Crystal record: Hg2OTe (Cm)

This crystal was modelled from Cd2OS (Cm) by replacing Cd by Hg, then replacing S by Te.

Method
Our DFT code relaxed the cell in r2SCAN, with our DFT code's soft PAW datasets, plane waves to 500 eV, Gaussian smearing of 0.1 eV. A copy was also relaxed with PBEsol (our DFT code), the machine-learned potential MACE-MPA-0 and SOGGA (VASP).

Computing times, on virtual CPUs of a shared AMD EPYC server
Method | k-points | One run
r2SCAN (our DFT code) | 9×9×6 | 3.4 min on 2 CPUs
PBEsol (our DFT code) | 9×9×6 | 3.7 min on 1 CPU
SOGGA (VASP) | 9×9×6 | not given
HSE06 (VASP) | 8×8×6 | not given
MACE-MPA-0 | n/a | under 1 s on 1 CPU
One run is the wall time to compute the 8-atom cell from scratch, at fixed geometry with those k-points, plus any analysis of its bands, orbitals and charges, which differs between methods. HSE06 (VASP) takes its exact exchange from every second k-point along each axis.

A machine-learned potential finds that this structure, once disturbed, distorts and gains at least 37 meV per atom. SOGGA is a GGA for solids, which keeps the gradient expansion to second order. The density of states is a broadened average over interpolated bands, and can be 20% or more from the value at the Fermi level itself.

Structure
Monoclinic, Cm (No. 8), with a = 14.171 Å, b = 4.226 Å, c = 6.797 Å, β = 104.1°
O 2a (0.8183, 0, 0.956), 2a (0.0859, 0, 0.766)
Te 2a (0.5854, 0, 0.211), 2a (0.3563, 0, 0.535)
Hg 2a (0.9765, 0, 0.980), 2a (0.7913, 0, 0.262), 2a (0.5638, 0, 0.606), 2a (0.2442, 0, 0.813)

Properties
Method | Formation energy (eV/atom) | Volume per atom (Å³) | Bulk modulus (GPa) | Density of states within 0.4 eV of E_F (states/eV per atom)
r2SCAN | −0.147 | 24.67 | n/a | 0.10
PBEsol | −0.130 | 23.73 | n/a | 0.13
MACE-MPA-0 | −0.219 | 25.81 | 43 | n/a
SOGGA | −0.118 | 23.38 | n/a | 0.13

It has no band gap in r2SCAN. It has none in HSE06 either. The hybrid HSE06 in our DFT code has no result, as its relaxation didn't settle in 14 steps.

Stability
At 0 K, r2SCAN finds a vibration that is very soft or unstable, though PBEsol finds no imaginary vibration at the zone centre.